Relaxed structures: Ga4SeS3

Biaxial strain was applied to Ga4SeS3 in the (0001) plane. Positive strain is tensile. The atoms and the rest of the lattice relaxed, so that the only stress is the imposed one.

Ga4SeS3 (P3m1), +1.2% biaxial strain in the (0001) plane, relaxed in PBE+D3(BJ) (GPAW):
{"group": "P3m1", "cell": {"a": 3.693, "c": 15.475}, "sites": [["Ga", "1b", "1/3", "2/3", 0.1731], ["Ga", "1b", "1/3", "2/3", 0.3319], ["Ga", "1c", "2/3", "1/3", 0.6657], ["Ga", "1c", "2/3", "1/3", 0.8242], ["S", "1b", "1/3", "2/3", 0.5973], ["S", "1c", "2/3", "1/3", 0.1046], ["S", "1c", "2/3", "1/3", 0.3999], ["Se", "1b", "1/3", "2/3", 0.9032]]}

Ga4SeS3 (P3m1), +2.4% biaxial strain in the (0001) plane, relaxed in PBE+D3(BJ) (GPAW):
{"group": "P3m1", "cell": {"a": 3.737, "c": 15.364}, "sites": [["Ga", "1b", "1/3", "2/3", 0.1725], ["Ga", "1b", "1/3", "2/3", 0.3326], ["Ga", "1c", "2/3", "1/3", 0.665], ["Ga", "1c", "2/3", "1/3", 0.8247], ["S", "1b", "1/3", "2/3", 0.5976], ["S", "1c", "2/3", "1/3", 0.1051], ["S", "1c", "2/3", "1/3", 0.3996], ["Se", "1b", "1/3", "2/3", 0.9029]]}

Ga4SeS3 (P3m1), +3.6% biaxial strain in the (0001) plane, relaxed in PBE+D3(BJ) (GPAW):
{"group": "P3m1", "cell": {"a": 3.781, "c": 15.249}, "sites": [["Ga", "1b", "1/3", "2/3", 0.172], ["Ga", "1b", "1/3", "2/3", 0.3333], ["Ga", "1c", "2/3", "1/3", 0.6642], ["Ga", "1c", "2/3", "1/3", 0.8253], ["S", "1b", "1/3", "2/3", 0.5978], ["S", "1c", "2/3", "1/3", 0.1055], ["S", "1c", "2/3", "1/3", 0.3993], ["Se", "1b", "1/3", "2/3", 0.9026]]}

Ga4SeS3 (P3m1), +3.6% biaxial strain in the (0001) plane, other dimensions held, relaxed in PBE+D3(BJ) (GPAW):
{"group": "P3m1", "cell": {"a": 3.781, "c": 15.579}, "sites": [["Ga", "1b", "1/3", "2/3", 0.1732], ["Ga", "1b", "1/3", "2/3", 0.3316], ["Ga", "1c", "2/3", "1/3", 0.6659], ["Ga", "1c", "2/3", "1/3", 0.824], ["S", "1b", "1/3", "2/3", 0.6006], ["S", "1c", "2/3", "1/3", 0.1078], ["S", "1c", "2/3", "1/3", 0.3966], ["Se", "1b", "1/3", "2/3", 0.9001]]}
